CaHe2HfF6 (Fm-3m)

CaHe2HfF6 was modelled from CaHe2ZrF6 (Fm-3m) by replacing Zr by Hf.

Method
Our DFT code relaxed the cell in r2SCAN, with our DFT code's soft PAW datasets, plane waves to 700 eV, Gaussian smearing of 0.02 eV. That geometry also served for the hybrid HSE06 (our DFT code). A copy was also relaxed with PBEsol (our DFT code) and the machine-learned potential PET-MAD-S 1.6.

Computing times, on virtual CPUs of a shared AMD EPYC server
Method | k-points | One run
r2SCAN (our DFT code) | 6×6×6 | 30 s on 1 CPU
PBEsol (our DFT code) | 6×6×6 | 21 s on 1 CPU
MS2 (GPAW) | 6×6×6 | not given
TASK (GPAW) | 6×6×6 | not given
HSE06 (our DFT code) | 3×3×3 | 32 s on 2 CPUs
DD-RSH-CAM (our DFT code) | 3×3×3 | 49 s on 2 CPUs
HSE06+BSE (VASP) | 4×4×4 | not given
PET-MAD-S 1.6 | n/a | under 1 s on 1 CPU
One run is the wall time to compute the 10-atom cell from scratch, at fixed geometry with those k-points, plus any analysis of its bands, orbitals and charges, which differs between methods. One run of DD-RSH-CAM (our DFT code) leaves out the run for its permittivity. The time of a method with +BSE in its name includes its semilocal bands and screening, but not the run whose gap it borrows.

Structure
The crystal is cubic (Fm-3m). Its primitive cell in extended XYZ format, in Å:
10
Lattice="0 4.2559 4.2559 4.2559 0 4.2559 4.2559 4.2559 0" pbc="T T T"
He 2.128 2.128 2.128
He 6.384 6.384 6.384
F 2.253 4.256 4.256
F 6.258 4.256 4.256
F 4.256 2.253 4.256
F 4.256 6.258 4.256
F 4.256 4.256 2.253
F 4.256 4.256 6.258
Ca 0 0 0
Hf 4.256 4.256 4.256

Ca has 6 F at 2.25 Å; Hf has 6 F at 2.00 Å.

Stability
At 0 K, r2SCAN finds no imaginary vibration at the zone centre.

Properties
Band gap (eV): r2SCAN gives 8.51, HSE06 gives 10.12, PBEsol gives 7.72
Formation energy (eV/atom): r2SCAN gives −3.312, PBEsol gives −3.082, PET-MAD-S 1.6 gives −3.265
Volume per atom (Å³): r2SCAN gives 15.42, PBEsol gives 15.37, PET-MAD-S 1.6 gives 15.66
Mean static permittivity: r2SCAN gives 5.3, PBEsol gives 5.7
Bulk modulus (GPa): PBEsol gives 60, PET-MAD-S 1.6 gives 55
Long-wavelength refractive index: r2SCAN gives 1.38, PBEsol gives 1.42

In r2SCAN the gap is direct; the valence edge is mainly F p; the conduction edge is mainly Hf d. The hybrid DD-RSH-CAM in our DFT code disagrees on the band gap, giving 15.43 eV. Excitons were added by the Bethe-Salpeter equation (HSE06+BSE, in VASP), on PBEsol bands moved rigidly to the gap of HSE06. In tests, such excitons' binding energies lay up to 35% above those of published calculations. The ions are held still. In a polar crystal their screening weakens the real binding, at times severalfold if it is well under 1 eV. The equation's k-mesh and limited bands can put its refractive index 5% off, or 10% near the absorption edge. HSE06's gap is often 1 to 3 eV too narrow in a wide-gap crystal, and about 1 eV in a thin film, which puts the excitons too low by as much, and an index up to 15% too high. In HSE06+BSE, the lowest direct exciton's binding energy is 3.61 eV, the lowest bright exciton's energy is 7.29 eV and the mean refractive index at 589 nm is 1.46. The binding energy counts from the smallest direct gap, and that exciton is dark or weak.